Crystal record: InGaSb2 (C222)

The starting structure is that of InSb (I-4m2), with 1/2 of the In replaced by Ga in one ordered arrangement.

The geometry is from PBEsol (VASP, 450 eV cutoff) under symmetry constraints. Values from the machine-learned potential SevenNet-0 follow a separate relaxation.

Computing times, on virtual CPUs of a shared server
Method | k-points | One run
PBEsol (VASP) | 9×4×9 | 4.2 min on 4 CPUs
SevenNet-0 | n/a | under 1 s on 1 CPU
One run is the wall time to compute the 12-atom cell from scratch, at fixed geometry with those k-points, plus any analysis of its bands, orbitals and charges, which differs between methods.

The density of states is a broadened average over interpolated bands, and can be 20% or more from the value at the Fermi level itself. The k-mesh alone can make changes of about 3% in the density of states, so its trend here is hardly resolved.

The crystal is orthorhombic (C222). Its primitive cell in extended XYZ format, in Å:
12
Lattice="0 3.1675 0 0 0 -7.9397 -11.8406 1.5837 0" pbc="T T T"
Ga -8.001 3.167 0
Ga -3.839 1.584 0
Ga 0 1.584 -3.97
In 0 0 0
In -7.783 1.584 -3.97
In -4.058 3.167 -3.97
Sb -9.865 2.455 -5.92
Sb -5.92 0.792 -6.173
Sb -1.975 2.296 -5.92
Sb -9.865 3.88 -2.02
Sb -5.92 2.376 -1.767
Sb -1.975 0.872 -2.02

Method | Formation energy (eV/atom) | Volume per atom (Å³) | Density of states within 0.4 eV of E_F (states/eV per atom)
PBEsol | 0.015 | 24.81 | 0.41
SevenNet-0 | 0.036 | 26.52 | n/a

It has no band gap in PBEsol.

At 0 K, SevenNet-0 finds a vibration that is very soft or unstable.